Relaxed structures from a DFT study of interstitial Si in GeO2 (P3121)

They can include metastable forms and reference structures, such as a clean host or a free molecule. Learned potentials proposed many of the starting structures, and made any amorphous part.

A periodic cell (Ge54O108Si, charge +2), relaxed in r2SCAN:
163
Lattice="7.4813 -4.3193 -11.3487 0 8.6387 -11.3487 7.4813 4.3193 11.3487" pbc="T T T"
O 8.253 5.901 -18.385
O 8.106 2.527 -17.503
Ge 6.441 2.221 -17.038
O 5.844 3.781 -16.475
Si 4.916 6.844 -15.938
O 6.186 1.192 -15.627
O 8.715 5.595 -15.573
O 4.111 5.584 -15.395
Ge 7.223 -0.111 -15.067
Ge 9.732 4.23 -15.085
Ge 4.901 4.045 -15.027
O 6.131 7.244 -14.775
O 11.163 7.255 -14.653
O 8.656 2.926 -14.606
O 5.957 4.516 -13.669
O 10.725 4.635 -13.683
O 8.188 0.298 -13.648
Ge 8.833 1.872 -13.196
Ge 6.39 6.14 -13.2
Ge 11.358 6.216 -13.234
O 8.077 6.143 -12.802
O 5.493 1.621 -12.69
O 3.034 5.985 -12.696
O 5.517 7.042 -11.991
O 8.002 2.566 -11.799
O 10.557 6.957 -11.84
Ge 3.856 6.841 -11.398
Ge 13.845 6.756 -11.363
Ge 8.828 -1.941 -11.3
Ge 6.332 2.335 -11.306
Ge 11.331 2.402 -11.339
Ge 8.889 6.766 -11.34
O 5.753 3.956 -10.892
O 10.693 3.974 -10.874
O 8.257 8.335 -10.864
O 13.217 8.326 -10.854
O 3.237 8.399 -10.89
O 8.133 -0.399 -10.812
O 8.638 5.665 -9.985
O 8.687 -2.955 -9.858
O 6.105 1.275 -9.898
O 11.149 1.368 -9.916
O 13.681 5.757 -9.914
O 3.819 5.869 -9.936
Ge 9.695 4.348 -9.468
Ge 4.801 4.489 -9.51
Ge 7.199 -0.011 -9.377
Ge 12.231 8.647 -9.427
Ge 2.291 8.685 -9.416
Ge 7.288 8.714 -9.43
O 3.604 3.261 -9.069
O 8.663 3.012 -8.962
O 1.266 7.334 -8.95
O 11.174 7.342 -8.915
O 6.26 7.377 -8.943
O 6.205 -1.353 -8.717
O 5.802 4.745 -8.084
O 10.707 4.7 -8.067
O 3.364 9.007 -8.054
O 8.362 9.099 -8.078
O 8.227 0.391 -8.009
O 13.271 8.939 -8.007
Ge 3.822 2.238 -7.69
Ge 8.904 1.959 -7.569
Ge 1.463 6.234 -7.583
Ge 6.432 6.307 -7.551
Ge 6.576 -2.565 -7.46
Ge 11.383 6.237 -7.547
Ge 4.178 -0.666 -7.211
O 5.497 1.897 -7.229
O 10.562 1.687 -7.061
O 13.063 5.938 -7.104
O 3.134 5.988 -7.094
O 8.106 6.052 -7.082
O 8.046 2.614 -6.163
O 3.076 2.668 -6.17
O 10.697 -1.734 -6.118
O 13.056 2.642 -6.14
O 10.603 6.901 -6.105
O 5.592 6.951 -6.138
O 5.784 -1.986 -5.934
Ge 6.352 2.425 -5.763
Ge 1.41 2.337 -5.687
Ge 3.916 6.686 -5.669
Ge 9.05 -2.022 -5.615
Ge 11.391 2.356 -5.648
Ge 8.916 6.683 -5.644
O 8.343 -0.455 -5.188
O 5.739 3.942 -5.153
O 10.729 3.912 -5.159
O 3.239 8.231 -5.165
O 0.812 3.857 -5.073
O 8.285 8.247 -5.146
O 3.822 -0.605 -4.785
O 1.393 1.075 -4.463
O 6.146 1.187 -4.486
O 11.184 1.289 -4.255
O 3.67 5.62 -4.28
O 8.662 5.591 -4.277
O 6.248 9.997 -4.265
Ge 7.313 0.039 -3.874
Ge 12.221 -0.049 -3.765
Ge 9.678 4.245 -3.786
Ge 4.692 4.287 -3.77
Ge 7.223 8.615 -3.786
Ge 2.421 -0.122 -3.733
O 8.843 11.497 -3.36
O 13.691 2.845 -3.279
O 3.68 2.923 -3.301
O 8.647 2.883 -3.324
O 6.105 7.33 -3.334
O 11.182 7.189 -3.232
O 8.1 0.343 -2.352
O 5.694 4.677 -2.372
O 8.208 8.957 -2.35
O 13.178 0.286 -2.313
O 3.242 0.355 -2.253
O 10.639 4.572 -2.33
Ge 8.812 1.906 -1.864
Ge 6.29 6.273 -1.932
Ge 8.848 10.523 -1.881
Ge 13.814 1.851 -1.822
Ge 3.845 1.96 -1.826
Ge 11.292 6.119 -1.817
O 7.992 6.102 -1.51
O 5.531 1.737 -1.378
O 3.03 5.984 -1.373
O 5.545 10.313 -1.379
O 0.53 1.643 -1.333
O 10.463 1.602 -1.346
O 8.018 11.34 -0.558
O 12.965 2.626 -0.477
O 3.002 2.693 -0.465
O 8.02 2.661 -0.485
O 10.473 6.91 -0.473
O 5.518 6.957 -0.5
Ge 8.753 6.837 -0.108
Ge 6.346 2.43 0.029
Ge 11.297 2.362 0.014
O 8.185 8.4 0.443
O 10.668 3.949 0.491
O 5.717 4 0.495
O 8.472 5.747 1.264
O 6.192 1.362 1.424
O 11.202 1.368 1.469
Ge 9.493 4.418 1.715
Ge 4.727 4.369 1.912
Ge 7.206 8.709 1.892
O 3.723 3.012 2.414
O 8.504 3.13 2.353
O 6.158 7.386 2.384
O 10.524 4.998 3.109
O 5.754 4.739 3.297
O 8.28 9.003 3.265
Ge 8.887 2.073 3.735
Ge 4.007 1.933 3.78
Ge 6.372 6.313 3.772
O 10.605 2.187 4.086
O 8.058 6.069 4.228
O 5.684 1.724 4.259
O 8.128 2.686 5.201
Ge 6.459 2.421 5.692
O 5.791 3.968 6.198

A periodic cell (Ge24O48Si, charge +2), relaxed in r2SCAN:
73
Lattice="-4.9875 -8.6387 0 -9.9751 0 0 0 0 -11.3487" pbc="T T T"
Ge -6.24 -2.023 -11.315
Ge -1.226 -1.978 -11.219
O -7.34 -0.428 -11.053
O -9.162 -4.725 -10.959
O -5.03 -3.553 -10.834
O -1.673 -0.35 -10.791
O -13.626 -7.305 -10.038
O -8.784 -7.285 -10.026
O -11.322 -3.204 -9.961
O -6.701 -2.328 -9.592
Ge -10.138 -4.447 -9.5
Ge -7.676 -8.497 -9.414
Ge -7.874 -0.095 -9.264
Ge -5.675 -3.726 -9.096
O -11.182 -5.765 -9.005
O -6.364 -5.33 -8.911
O -3.646 -1.249 -8.925
O -9.029 -1.25 -8.66
O -11.584 -8.4 -8.123
O -6.61 -8.043 -8.104
O -9.11 -4.045 -8.125
O -4.245 -3.783 -8.071
Ge -10.983 -6.811 -7.601
Ge -6.017 -6.473 -7.589
Ge -8.569 -2.508 -7.476
Ge -3.441 -2.305 -7.528
O -4.331 -6.744 -7.15
O -9.294 -7.023 -7.13
O -6.837 -2.849 -7.11
O -1.775 -2.604 -7.075
O -11.781 -6.162 -6.165
O -6.833 -5.926 -6.115
O -4.337 -1.73 -6.121
O -9.27 -1.927 -5.973
Ge -13.459 -6.317 -5.653
Ge -8.524 -6.244 -5.741
Ge -5.987 -2.138 -5.684
Ge -10.988 -1.991 -5.594
O -9.265 -4.719 -5.267
O -6.746 -0.605 -5.313
O -1.611 -0.376 -5.221
O -3.981 -4.76 -4.969
O -13.718 -7.501 -4.37
O -8.657 -7.258 -4.293
O -6.189 -3.174 -4.258
O -11.304 -3.046 -4.211
Ge -7.622 -8.601 -3.856
Ge -10.272 -4.431 -3.851
Ge -7.705 -0.208 -3.896
Ge -5.135 -4.46 -3.675
O -3.75 -1.29 -3.455
O -11.289 -5.781 -3.337
O -8.776 -1.456 -3.276
O -5.957 -5.904 -3.139
O -11.56 -8.501 -2.569
O -9.318 -4.109 -2.399
O -6.694 -8.479 -2.347
O -4.384 -3.749 -2.171
Ge -10.852 -6.953 -2.097
Ge -8.695 -2.551 -1.901
Ge -3.903 -2.015 -1.9
Ge -5.902 -7.016 -1.76
O -9.178 -6.979 -1.567
O -14.217 -7.439 -1.308
O -7.085 -2.851 -1.266
O -2.517 -2.684 -0.939
O -4.869 -1.149 -0.711
O -11.808 -6.613 -0.628
O -9.64 -1.808 -0.607
O -6.73 -6.201 -0.432
Ge -3.558 -4.405 -0.278
Si -13.046 -7.563 -0.198
Ge -8.468 -6.278 -0.097

A periodic cell (Ge54O108Si, charge +2), relaxed in r2SCAN:
163
Lattice="7.4813 -4.3193 -11.3487 0 8.6387 -11.3487 7.4813 4.3193 11.3487" pbc="T T T"
O 5.84 4.817 -19.524
O 7.986 2.467 -17.271
Ge 6.285 2.313 -16.838
O 5.714 3.914 -16.408
O 8.581 5.814 -15.75
O 3.684 5.733 -15.649
Ge 9.57 4.479 -15.213
Ge 4.652 4.386 -15.074
Ge 7.249 -0.019 -14.965
O 8.424 3.233 -14.689
O 11.148 7.298 -14.666
O 10.478 4.748 -13.72
O 8.184 0.687 -13.583
O 5.591 4.835 -13.648
Ge 8.526 2.418 -13.165
Ge 11.227 6.275 -13.232
Ge 6.189 6.427 -13.193
O 5.449 1.845 -12.661
O 2.88 5.91 -12.72
O 7.839 6.125 -12.674
O 10.106 1.888 -12.468
Ge 9.389 -0.102 -11.967
O 10.416 7.024 -11.857
O 5.249 7.19 -11.87
O 7.722 3.136 -11.797
Ge 3.63 6.731 -11.373
Ge 13.702 6.606 -11.335
Ge 8.753 6.809 -11.332
Ge 11.271 2.545 -11.24
Ge 6.096 2.684 -11.246
O 7.949 0.248 -10.954
O 2.586 8.196 -10.898
O 13.156 8.216 -10.888
O 8.105 8.374 -10.872
O 5.34 4.222 -10.843
O 10.697 4.113 -10.746
O 8.715 -2.97 -10.013
O 11.111 1.286 -10.007
O 13.58 5.631 -9.868
O 8.6 5.791 -9.893
O 5.974 1.705 -9.781
O 3.479 5.936 -9.809
Ge 12.208 8.666 -9.461
Ge 7.062 0.344 -9.442
Ge 9.633 4.475 -9.369
Ge 7.152 8.718 -9.425
Ge 4.475 4.535 -9.33
Ge 1.968 8.661 -9.096
O 6.118 -1.089 -9.03
O 8.66 3.075 -8.948
O 11.198 7.348 -8.896
O 6.092 7.407 -8.922
O 3.465 3.186 -8.834
O 0.942 7.345 -8.67
O 8.145 0.518 -8.052
O 5.602 4.804 -8.01
O 10.65 4.766 -7.963
O 3.292 9.022 -8.043
O 8.203 9.032 -8.047
Ge 6.384 -2.22 -7.702
Ge 3.812 2.026 -7.538
Ge 8.827 2.051 -7.513
Ge 6.289 6.35 -7.518
Ge 11.343 6.309 -7.482
Ge 1.256 6.15 -7.373
O 8.087 -2.46 -7.25
O 5.496 1.797 -7.064
O 7.959 6.035 -7.062
O 10.49 1.744 -7.024
O 2.97 6.014 -7.012
O 12.995 6.012 -6.95
O 5.596 -1.678 -6.213
O 10.534 -1.607 -6.211
O 3.034 2.614 -6.06
O 13.028 2.61 -6.099
O 7.989 2.769 -6.134
O 5.452 7.01 -6.105
O 10.484 7.007 -6.109
Ge 3.918 -1.94 -5.758
Ge 8.831 -1.765 -5.791
Ge 6.32 2.473 -5.66
Ge 8.807 6.716 -5.668
Ge 1.367 2.361 -5.565
Ge 11.344 2.403 -5.624
Ge 3.794 6.713 -5.602
O 3.178 -0.393 -5.331
O 8.169 -0.227 -5.257
O 3.128 8.293 -5.187
O 8.118 8.269 -5.215
O 5.648 4.018 -5.136
O 10.741 3.981 -5.137
O 0.81 3.94 -4.988
O 6.145 1.409 -4.251
O 8.629 5.664 -4.262
O 6.125 9.988 -4.278
O 1.223 1.263 -4.188
O 11.212 1.343 -4.216
O 3.56 5.659 -4.197
O 13.569 5.522 -4.116
Ge 2.24 -0.138 -3.869
Ge 12.227 -0.027 -3.783
Ge 7.229 0.088 -3.786
Ge 9.689 4.351 -3.768
Ge 7.09 8.589 -3.826
Ge 4.62 4.321 -3.746
O 6.129 -1.192 -3.28
O 8.67 3.005 -3.281
O 6.038 7.27 -3.329
O 11.08 7.378 -3.26
O 8.627 11.563 -3.308
O 3.616 2.97 -3.169
O 13.964 2.849 -3.032
O 3.389 0.152 -2.533
O 13.286 0.202 -2.378
O 8.312 0.389 -2.421
O 10.686 4.729 -2.358
O 8.091 8.903 -2.401
O 5.544 4.715 -2.295
Ge 4.091 1.698 -2.042
Ge 8.924 1.954 -1.885
Ge 6.246 6.273 -1.885
Ge 11.26 6.311 -1.864
Ge 8.702 10.469 -1.927
Ge 14.003 1.661 -1.729
O 5.754 1.693 -1.502
O 10.611 1.747 -1.426
O 7.899 6.013 -1.369
O 0.716 1.221 -1.256
O 5.371 10.195 -1.345
O 3.181 1.87 -0.511
O 8.117 2.657 -0.469
O 5.393 7.047 -0.54
O 10.413 6.981 -0.472
O 7.877 11.17 -0.534
O 13.162 2.413 -0.384
Si 1.859 1.03 -0.146
Ge 6.432 2.426 -0.024
Ge 11.433 2.38 0.003
Ge 8.753 6.698 0.019
O 5.699 3.974 0.415
O 10.852 3.971 0.497
O 8.127 8.263 0.533
O 11.136 1.325 1.387
O 6.136 1.425 1.401
O 8.642 5.594 1.385
Ge 4.761 4.339 1.868
Ge 9.771 4.326 1.858
Ge 7.135 8.611 1.948
O 3.702 3.008 2.331
O 8.731 2.998 2.366
O 6.119 7.253 2.419
O 5.734 4.674 3.298
O 10.754 4.77 3.254
O 8.139 8.943 3.368
Ge 8.891 1.943 3.769
Ge 3.901 2.003 3.764
Ge 6.359 6.231 3.847
O 10.57 1.648 4.219
O 5.553 1.699 4.258
O 8.031 6.036 4.354
O 8.06 2.628 5.176
Ge 6.386 2.387 5.663
O 5.731 3.953 6.139

A periodic cell (Ge24O48Si, charge +2), relaxed in r2SCAN:
73
Lattice="-4.9875 -8.6387 0 -9.9751 0 0 0 0 -11.3487" pbc="T T T"
Ge -3.833 -6.411 -11.327
Ge -6.079 -2.006 -11.326
O -9.607 -4.984 -10.995
O -11.827 -3.544 -10.938
O -6.828 -0.472 -10.874
O -4.286 -4.807 -10.821
O -1.685 -0.537 -10.817
Si -11.179 -4.976 -10.638
O -13.892 -7.494 -9.959
O -8.824 -7.45 -10.029
O -6.187 -2.966 -9.849
Ge -2.745 -0.073 -9.483
Ge -5.186 -4.325 -9.363
Ge -7.729 -0.058 -9.423
O -11.435 -5.404 -9.096
O -3.727 -1.443 -8.985
O -6.266 -5.634 -8.931
Ge -10.212 -2.765 -8.841
O -8.634 -1.353 -8.605
O -11.619 -8.134 -8.18
O -6.743 -8.293 -8.087
O -4.06 -3.997 -8.025
Ge -11.093 -6.52 -7.73
O -9.119 -3.708 -7.74
Ge -6.096 -6.74 -7.565
Ge -3.461 -2.411 -7.541
O -9.403 -6.671 -7.286
O -1.671 -2.444 -7.194
O -4.41 -6.997 -7.125
Ge -8.21 -2.336 -7.103
O -6.508 -2.479 -6.877
O -11.909 -5.922 -6.286
O -6.908 -6.042 -6.166
O -4.069 -1.684 -6.053
O -9.222 -1.541 -5.883
Ge -8.615 -6.189 -5.776
Ge -13.553 -6.275 -5.744
Ge -10.941 -1.867 -5.604
Ge -5.708 -1.817 -5.403
O -4.249 -4.729 -5.229
O -9.139 -4.648 -5.109
O -6.57 -0.324 -5.051
O -1.653 -0.336 -5.111
O -8.905 -7.35 -4.475
O -11.355 -3.108 -4.438
O -13.733 -7.332 -4.337
O -6.167 -2.967 -4.157
Ge -7.853 -8.621 -3.873
Ge -5.215 -4.406 -3.797
Ge -10.269 -4.336 -3.794
Ge -7.777 -0.046 -3.784
O -4.062 -1.24 -3.453
O -6.345 -5.665 -3.343
O -11.36 -5.631 -3.248
O -8.796 -1.37 -3.226
O -6.977 -8.222 -2.386
O -4.188 -4.003 -2.408
O -11.918 -8.27 -2.269
O -9.345 -3.974 -2.338
Ge -3.742 -2.333 -2.08
Ge -11.109 -6.774 -1.95
Ge -6.209 -6.718 -1.95
O -1.989 -2.229 -1.913
Ge -8.592 -2.456 -1.849
O -9.465 -7.09 -1.474
O -4.519 -6.998 -1.467
O -6.947 -2.764 -1.319
O -4.439 -1.732 -0.567
O -6.978 -6.026 -0.502
O -11.969 -6.11 -0.352
O -9.501 -1.892 -0.429
Ge -1.282 -2.011 -0.329
Ge -8.632 -6.399 -0.07

A periodic cell (Ge54O108Si, charge +2), relaxed in r2SCAN:
163
Lattice="7.4813 -4.3193 -11.3487 0 8.6387 -11.3487 7.4813 4.3193 11.3487" pbc="T T T"
O 8.069 2.591 -17.485
Ge 6.382 2.376 -17.03
O 5.74 3.932 -16.527
O 6.164 1.266 -15.673
O 8.758 5.768 -15.677
O 3.691 5.618 -15.591
Ge 7.208 -0.052 -15.179
Ge 9.676 4.359 -15.178
Ge 4.735 4.283 -15.116
O 8.466 3.14 -14.745
O 11.206 7.271 -14.686
O 6.196 7.3 -14.633
O 8.17 0.394 -13.766
O 5.733 4.66 -13.709
O 10.66 4.685 -13.744
Ge 8.716 2.023 -13.407
Ge 11.347 6.229 -13.265
Ge 6.362 6.231 -13.235
O 8.042 6.003 -12.765
O 5.551 1.691 -12.692
O 3.029 5.978 -12.74
O 8.066 2.606 -11.87
O 10.546 6.939 -11.858
O 5.536 6.928 -11.838
Ge 8.87 6.71 -11.38
Ge 8.742 -1.991 -11.306
Ge 6.4 2.406 -11.321
Ge 3.868 6.669 -11.348
Ge 13.813 6.659 -11.338
O 10.66 3.839 -10.925
O 3.242 8.246 -10.856
O 13.207 8.238 -10.857
O 8.234 8.265 -10.858
O 8.245 -0.396 -10.813
O 5.773 3.973 -10.83
O 8.689 5.652 -9.97
O 8.646 -3.06 -9.943
O 6.268 1.383 -9.885
O 3.681 5.621 -9.938
O 13.614 5.602 -9.924
Ge 9.722 4.324 -9.502
Ge 7.271 0.036 -9.386
Ge 4.747 4.315 -9.431
Ge 2.253 8.596 -9.44
Ge 7.259 8.57 -9.416
Ge 12.22 8.641 -9.449
O 11.152 7.335 -8.953
O 6.205 -1.27 -8.91
O 3.74 2.956 -8.931
O 8.722 2.982 -8.945
O 6.212 7.247 -8.935
O 1.186 7.307 -8.933
Ge 11.906 2.014 -8.808
O 10.81 4.675 -8.147
O 13.253 9.009 -8.064
O 3.29 9.089 -8.102
O 3.323 0.348 -7.996
O 8.387 0.386 -8.049
O 0.847 4.675 -8.049
O 5.743 4.651 -8.01
O 8.264 8.974 -8.026
Ge 11.382 6.254 -7.578
Ge 6.377 -2.384 -7.545
Ge 3.998 1.906 -7.537
Ge 8.884 1.983 -7.503
Ge 6.4 6.206 -7.52
Ge 1.427 6.254 -7.537
O 8.07 -2.59 -7.111
O 5.68 1.669 -7.057
O 8.078 5.954 -7.05
O 13.063 6.025 -7.107
O 3.122 6.078 -7.125
O 10.637 1.888 -7.049
O 10.545 -1.52 -6.328
O 5.571 -1.711 -6.127
O 3.253 2.603 -6.077
O 8.119 2.626 -6.071
O 5.598 6.929 -6.118
O 10.564 6.884 -6.147
O 13.155 2.713 -5.962
Ge 8.908 -1.845 -5.749
Ge 3.908 6.706 -5.676
Ge 8.887 6.684 -5.657
Ge 3.9 -1.961 -5.636
Ge 6.429 2.364 -5.612
Ge 1.6 2.381 -5.545
Ge 11.464 2.45 -5.522
O 8.23 -0.307 -5.217
O 0.831 3.914 -5.169
O 8.238 8.25 -5.19
O 3.249 8.256 -5.178
O 3.271 -0.397 -5.104
O 5.804 3.934 -5.141
O 10.773 3.995 -5.099
O 3.643 5.545 -4.374
O 6.128 9.909 -4.377
O 11.175 1.277 -4.256
O 1.293 1.347 -4.157
O 6.21 1.325 -4.205
O 8.678 5.663 -4.227
Ge 7.261 -0.026 -3.764
Ge 12.258 -0.038 -3.78
Ge 4.74 4.313 -3.79
Ge 7.191 8.616 -3.816
Ge 2.233 -0.072 -3.72
Ge 9.725 4.353 -3.712
O 13.652 2.949 -3.293
O 8.707 2.985 -3.275
O 6.153 7.295 -3.269
O 11.183 7.268 -3.27
O 3.692 2.994 -3.204
O 8.63 11.597 -3.247
O 8.298 0.341 -2.375
O 13.248 0.326 -2.363
O 5.705 4.681 -2.363
O 8.177 8.969 -2.391
O 3.182 0.332 -2.266
O 10.716 4.688 -2.293
Ge 3.967 1.841 -1.921
Ge 8.93 1.913 -1.895
Ge 13.853 1.904 -1.892
Ge 6.378 6.237 -1.876
Ge 8.829 10.51 -1.862
O 2.985 6.242 -1.833
Ge 11.362 6.262 -1.832
O 5.584 1.474 -1.396
O 0.605 1.712 -1.445
O 10.6 1.716 -1.387
O 5.53 10.284 -1.403
O 8.023 5.956 -1.333
O 8.069 2.606 -0.499
O 13.096 2.583 -0.452
O 5.457 6.812 -0.464
O 10.519 6.977 -0.453
O 3.093 2.618 -0.377
O 8.019 11.189 -0.446
Ge 3.712 6.654 -0.307
Ge 6.443 2.208 -0.023
Ge 11.404 2.405 0.029
Ge 8.863 6.669 0.052
O 5.473 3.645 0.334
O 10.786 3.975 0.526
O 8.124 8.203 0.503
O 3.351 5.14 0.632
Si 3.93 3.64 0.757
O 6.205 1.251 1.423
O 11.196 1.351 1.427
O 8.721 5.636 1.476
Ge 9.788 4.313 1.948
Ge 7.248 8.673 1.952
O 3.575 3.062 2.204
O 8.731 2.982 2.406
O 6.283 7.363 2.697
O 5.49 5.064 3.356
Ge 3.882 2.06 3.645
Ge 8.903 1.906 3.797
O 5.56 1.89 4.131
Ge 6.594 6.225 4.097
O 10.571 1.678 4.3
O 8.261 5.92 4.42
O 8.061 2.602 5.187
Ge 6.372 2.387 5.624
O 5.814 3.973 6.172

A periodic cell (Ge24O48Si, charge +4), relaxed in r2SCAN:
73
Lattice="-4.9875 -8.6387 0 -9.9751 0 0 0 0 -11.3487" pbc="T T T"
Ge -8.499 -6.186 -11.272
Ge -3.771 -6.229 -11.263
Ge -6.057 -2.116 -11.33
Ge -1.131 -1.918 -11.338
O -9.259 -4.683 -10.877
O -6.736 -0.37 -10.946
O -1.79 -0.353 -10.875
O -4.349 -4.65 -10.802
O -8.965 -7.454 -10.149
O -11.323 -3.003 -9.965
O -13.959 -7.369 -9.922
O -6.352 -2.993 -9.868
Ge -2.858 -0.075 -9.503
Ge -12.875 -8.607 -9.357
Ge -10.265 -4.296 -9.441
Ge -5.322 -4.346 -9.333
O -11.265 -5.673 -8.993
O -8.748 -1.428 -9.014
O -3.896 -1.413 -9.036
O -6.394 -5.685 -8.94
O -11.715 -8.267 -8.106
O -6.91 -8.295 -8.066
O -9.222 -3.991 -8.045
O -4.281 -3.999 -7.97
Ge -6.181 -6.784 -7.557
Ge -11.159 -6.675 -7.554
Ge -3.641 -2.399 -7.582
Ge -8.578 -2.429 -7.545
O -1.938 -2.597 -7.168
O -4.503 -6.995 -7.059
O -6.903 -2.615 -7.063
O -9.514 -6.983 -6.967
O -11.991 -5.982 -6.174
O -9.417 -1.653 -6.185
O -4.396 -1.67 -6.158
O -6.95 -6.12 -6.092
Ge -1.147 -1.856 -5.796
Ge -3.699 -6.188 -5.7
Ge -8.644 -6.109 -5.742
Ge -6.065 -1.922 -5.674
O -1.796 -0.276 -5.272
O -4.296 -4.624 -5.183
O -9.109 -4.518 -5.217
O -6.646 -0.304 -5.176
O -11.312 -2.853 -4.322
O -13.745 -7.22 -4.237
O -6.319 -2.905 -4.231
O -8.906 -7.277 -4.095
Ge -12.771 -8.615 -3.897
Ge -10.19 -4.107 -3.87
Ge -5.298 -4.266 -3.775
Ge -2.679 -0.081 -3.79
O -10.934 -5.679 -3.464
O -6.319 -5.637 -3.332
O -3.858 -1.256 -3.266
O -8.767 -1.166 -3.131
Si -10.15 -6.976 -3.01
O -11.368 -8.086 -2.578
O -6.774 -8.245 -2.37
O -9.241 -3.879 -2.412
O -4.307 -3.921 -2.341
Ge -6.053 -6.693 -1.96
Ge -3.612 -2.375 -1.897
Ge -8.612 -2.355 -1.823
O -9.6 -7.02 -1.375
O -4.411 -6.94 -1.392
O -6.921 -2.608 -1.413
O -1.941 -2.582 -1.423
Ge -11.197 -7.707 -0.72
O -6.921 -5.974 -0.575
O -4.501 -1.552 -0.564
O -9.413 -1.676 -0.422
O -11.99 -6.241 -0.292

A periodic cell (Ge54O108Si, charge +4), relaxed in r2SCAN:
163
Lattice="7.4813 -4.3193 -11.3487 0 8.6387 -11.3487 7.4813 4.3193 11.3487" pbc="T T T"
O 8.047 2.535 -17.453
Ge 6.355 2.522 -17.112
O 5.883 4.084 -16.532
O 3.654 5.698 -15.65
O 8.649 5.662 -15.63
O 6.09 1.33 -15.427
Ge 9.722 4.356 -15.152
Ge 4.826 4.514 -15.169
Ge 7.342 -0.102 -15.098
O 8.685 2.992 -14.677
O 6.166 7.301 -14.643
O 11.123 7.313 -14.615
O 8.222 0.415 -13.69
O 5.769 4.729 -13.714
O 10.704 4.681 -13.721
Ge 8.983 1.964 -13.29
Ge 11.342 6.246 -13.221
Ge 6.402 6.307 -13.199
O 3.043 6.043 -12.773
O 5.387 1.576 -12.717
O 8.064 6.021 -12.725
O 8.062 2.665 -11.93
O 5.548 6.957 -11.804
O 10.552 6.951 -11.804
Ge 3.856 6.735 -11.367
Ge 13.838 6.741 -11.352
Ge 6.498 2.44 -11.264
Ge 8.88 6.707 -11.315
O 8.221 -0.375 -10.872
O 5.705 3.927 -10.889
O 10.725 3.941 -10.852
O 3.218 8.288 -10.857
O 8.236 8.276 -10.844
O 13.177 8.312 -10.847
O 6.05 1.163 -10.147
O 3.65 5.637 -9.988
O 8.655 -2.99 -9.946
O 11.171 1.328 -9.932
O 8.667 5.633 -9.927
O 13.644 5.72 -9.913
Ge 7.189 -0.075 -9.479
Ge 9.698 4.29 -9.46
Ge 4.708 4.352 -9.458
Ge 7.194 8.61 -9.456
Ge 2.22 8.64 -9.443
Ge 12.22 8.576 -9.388
O 6.134 -1.398 -9.005
O 3.716 2.963 -9.015
O 8.624 2.957 -9.006
O 6.167 7.269 -8.971
O 1.165 7.318 -8.93
O 11.161 7.257 -8.934
O 8.116 0.387 -8.061
O 5.745 4.664 -8.072
O 10.682 4.626 -8.022
O 3.226 8.99 -8.039
O 8.215 8.951 -8.045
O 13.204 8.966 -7.981
Ge 8.823 1.926 -7.576
Ge 3.895 1.97 -7.571
Ge 1.409 6.235 -7.565
Ge 6.361 6.237 -7.554
Ge 6.351 -2.392 -7.548
Ge 11.282 6.198 -7.531
O 8.024 -2.618 -7.082
O 5.554 1.688 -7.08
O 10.502 1.686 -7.093
O 3.066 5.993 -7.059
O 8.029 5.988 -7.03
O 12.948 5.929 -6.943
O 5.511 -1.658 -6.176
O 10.531 -1.687 -6.163
O 13.038 2.604 -6.17
O 3.034 2.662 -6.201
O 8.051 2.635 -6.148
O 5.556 6.932 -6.148
O 10.517 6.942 -6.13
Ge 3.827 -1.852 -5.707
Ge 8.858 -1.921 -5.685
Ge 11.368 2.333 -5.704
Ge 1.368 2.386 -5.723
Ge 6.365 2.403 -5.674
Ge 3.882 6.716 -5.66
Ge 8.825 6.766 -5.667
O 8.21 -0.352 -5.215
O 3.177 -0.295 -5.221
O 0.702 3.983 -5.244
O 5.73 3.972 -5.205
O 10.832 3.955 -5.156
O 3.235 8.286 -5.205
O 8.221 8.324 -5.158
O 1.163 1.405 -4.27
O 6.188 1.365 -4.257
O 11.157 1.355 -4.254
O 3.666 5.656 -4.26
O 6.146 10.006 -4.251
O 8.761 5.72 -4.213
Ge 9.682 4.291 -3.893
Ge 2.198 0.048 -3.779
Ge 7.193 -0.009 -3.82
Ge 12.167 -0.015 -3.777
Ge 4.718 4.321 -3.796
Ge 7.192 8.685 -3.757
O 11.557 7.251 -3.425
O 3.677 2.991 -3.305
O 6.183 7.312 -3.312
O 8.644 11.67 -3.301
O 13.625 3.058 -3.236
O 8.703 3.105 -3.13
Si 12.34 5.951 -3
O 11.113 4.832 -2.58
O 8.222 0.344 -2.417
O 3.231 0.381 -2.391
O 13.16 0.383 -2.352
O 5.746 4.668 -2.4
O 8.215 9.037 -2.363
Ge 3.895 1.937 -1.903
Ge 13.86 1.911 -1.888
Ge 6.347 6.243 -1.923
Ge 8.844 10.615 -1.893
Ge 8.798 1.879 -1.844
O 0.559 1.726 -1.402
O 5.567 1.69 -1.406
O 10.509 1.697 -1.428
O 3.127 6.008 -1.391
O 8.034 6.005 -1.412
O 5.541 10.346 -1.393
Ge 11.251 5.213 -0.732
O 12.945 2.734 -0.571
O 3.075 2.639 -0.499
O 5.599 6.938 -0.477
O 8.029 11.303 -0.48
O 8.042 2.597 -0.435
O 10.457 6.687 -0.344
Ge 11.39 2.155 -0.002
Ge 1.42 2.381 0.012
Ge 6.342 2.372 0.027
Ge 3.93 6.708 0.034
Ge 8.694 6.715 0.043
O 10.739 3.918 0.4
O 5.736 3.951 0.498
O 8.221 8.313 0.525
O 6.165 1.319 1.429
O 8.521 5.575 1.392
O 11.157 1.301 1.481
Ge 4.711 4.295 1.896
Ge 7.177 8.691 1.922
Ge 9.578 4.355 2.018
O 8.696 2.911 2.352
O 3.662 2.973 2.38
O 6.157 7.331 2.37
O 10.785 4.699 3.219
O 5.737 4.671 3.289
O 8.206 9.005 3.318
Ge 3.865 1.92 3.787
Ge 8.819 1.873 3.815
Ge 6.353 6.245 3.752
O 8.045 6.016 4.219
O 5.541 1.697 4.275
O 10.511 1.716 4.262
O 8.011 2.644 5.173
Ge 6.335 2.404 5.681
O 5.711 3.978 6.176
